Relaxed structures: Sr4MoFe3O12

In Sr4MoFe3O12, every Mo atom was replaced by Cr or W. Each began in the structure of Sr4MoFe3O12, and the atoms and the lattice relaxed within its symmetry.

Sr4MoFe3O12 (P4/mmm), spin-polarized, unstable to distortion according to a learned potential, relaxed in PBEsol (GPAW):
{"group": "P4/mmm", "cell": {"a": 5.473, "c": 7.681}, "sites": [["Fe", "1b", 0, 0, 0.5], ["Fe", "1c", 0.5, 0.5, 0], ["Fe", "1d", 0.5, 0.5, 0.5], ["Mo", "1a", 0, 0, 0], ["O", "2g", 0, 0, 0.2493], ["O", "2h", 0.5, 0.5, 0.2478], ["O", "4j", 0.2454, 0.2454, 0], ["O", "4k", 0.2494, 0.2494, 0.5], ["Sr", "4i", 0, 0.5, 0.2638]]}
